Relaxed structures: Ta2O5

In Ta2O5, every O atom was replaced by S or Se. Each began in the structure of Ta2O5, and the atoms and the lattice relaxed within its symmetry.

Ta2S5 (C2/m), unstable to distortion according to a learned potential, relaxed in PBEsol (GPAW):
{"group": "C2/m", "cell": {"a": 9.649, "b": 8.289, "c": 6.513, "beta": 127.8}, "sites": [["S", "2b", 0, 0.5, 0], ["S", "4f", 0.25, 0.25, 0.5], ["S", "4i", 0.0861, 0, 0.8193], ["Ta", "4i", 0.2102, 0, 0.6161]]}

Ta2S5 (C2/m), unstable to distortion according to a learned potential, relaxed in MS-PBEl (VASP):
{"group": "C2/m", "cell": {"a": 10.029, "b": 8.212, "c": 7.001, "beta": 130.14}, "sites": [["S", "2b", 0, 0.5, 0], ["S", "4f", 0.25, 0.25, 0.5], ["S", "4i", 0.092, 0, 0.8031], ["Ta", "4i", 0.211, 0, 0.6158]]}

Ta2Se5 (C2/m), unstable to distortion according to a learned potential, relaxed in PBEsol (GPAW):
{"group": "C2/m", "cell": {"a": 10.014, "b": 8.7, "c": 6.769, "beta": 127.55}, "sites": [["Se", "2b", 0, 0.5, 0], ["Se", "4f", 0.25, 0.25, 0.5], ["Se", "4i", 0.0866, 0, 0.8291], ["Ta", "4i", 0.2077, 0, 0.6146]]}

Ta2Se5 (C2/m), unstable to distortion according to a learned potential, relaxed in MS-PBEl (VASP):
{"group": "C2/m", "cell": {"a": 10.418, "b": 8.611, "c": 7.301, "beta": 129.86}, "sites": [["Se", "2b", 0, 0.5, 0], ["Se", "4f", 0.25, 0.25, 0.5], ["Se", "4i", 0.092, 0, 0.8103], ["Ta", "4i", 0.2093, 0, 0.6151]]}
